Relaxed structures: YSb

In YSb, a fraction x of the Sb atoms was replaced by P. Every composition used one cell of 6 atoms with 3 of these sites, and the atoms and the lattice relaxed.

YSb (Immm), relaxed in PBEsol (VASP):
{"group": "Immm", "cell": {"a": 4.326, "b": 4.328, "c": 6.118}, "sites": [["Sb", "2a", 0, 0, 0], ["Y", "2c", 0, 0, 0.5]]}

YSb (Immm), relaxed in LDA (SIESTA):
{"group": "Immm", "cell": {"a": 4.284, "b": 4.285, "c": 6.058}, "sites": [["Sb", "2a", 0, 0, 0], ["Y", "2c", 0, 0, 0.5]]}

Y3Sb2P (Immm), relaxed in LDA (SIESTA):
{"group": "Immm", "cell": {"a": 4.123, "b": 5.923, "c": 12.599}, "sites": [["P", "2a", 0, 0, 0], ["Sb", "4i", 0, 0, 0.3283], ["Y", "2d", 0, 0.5, 0], ["Y", "4j", 0, 0.5, 0.3488]]}

YP (I4/mmm), relaxed in PBEsol (VASP):
{"group": "I4/mmm", "cell": {"a": 3.962, "c": 5.602}, "sites": [["P", "2a", 0, 0, 0], ["Y", "2b", 0, 0, 0.5]]}
